Relaxed structures: LaCuOS

In LaCuOS, one S atom in 8 was replaced by Cl, Se or Br. All runs used one cell of 32 atoms, in which the atoms and the lattice relaxed.

Cl substituting for S in LaCuOS (P4/nmm), 1 in 8, relaxed in PBEsol (VASP):
{"group": "I4mm", "cell": {"a": 7.976, "c": 16.973}, "sites": [["Cl", "2a", 0, 0, 0.91], ["Cu", "8d", 0, 0.2284, 0.5063], ["Cu", "8d", 0, 0.3343, 0.0125], ["La", "2a", 0, 0, 0.1721], ["La", "2a", 0, 0, 0.6775], ["La", "4b", 0, 0.5, 0.1807], ["La", "8c", 0.2483, 0.2483, 0.3237], ["O", "8d", 0, 0.2459, 0.2485], ["O", "8d", 0, 0.2481, 0.7498], ["S", "2a", 0, 0, 0.4167], ["S", "4b", 0, 0.5, 0.4029], ["S", "8c", 0.243, 0.243, 0.0733]]}

Se substituting for S in LaCuOS (P4/nmm), 1 in 8, relaxed in PBEsol (VASP):
{"group": "I4mm", "cell": {"a": 7.897, "c": 16.817}, "sites": [["Cu", "8d", 0, 0.2494, 0.4997], ["Cu", "8d", 0, 0.2629, 0.0034], ["La", "2a", 0, 0, 0.1732], ["La", "2a", 0, 0, 0.6752], ["La", "4b", 0, 0.5, 0.1749], ["La", "8c", 0.2489, 0.2489, 0.3243], ["O", "8d", 0, 0.2492, 0.2488], ["O", "8d", 0, 0.2506, 0.7499], ["S", "2a", 0, 0, 0.4197], ["S", "4b", 0, 0.5, 0.4185], ["S", "8c", 0.2486, 0.2486, 0.5802], ["Se", "2a", 0, 0, 0.9201]]}

Br substituting for S in LaCuOS (P4/nmm), 1 in 8, relaxed in PBEsol (VASP):
{"group": "I4mm", "cell": {"a": 7.989, "c": 16.971}, "sites": [["Br", "2a", 0, 0, 0.9206], ["Cu", "8d", 0, 0.2284, 0.506], ["Cu", "8d", 0, 0.3346, 0.0123], ["La", "2a", 0, 0, 0.1704], ["La", "2a", 0, 0, 0.6776], ["La", "4b", 0, 0.5, 0.1803], ["La", "8c", 0.2469, 0.2469, 0.3228], ["O", "8d", 0, 0.2453, 0.2473], ["O", "8d", 0, 0.2482, 0.7501], ["S", "2a", 0, 0, 0.4163], ["S", "4b", 0, 0.5, 0.4026], ["S", "8c", 0.2445, 0.2445, 0.0738]]}
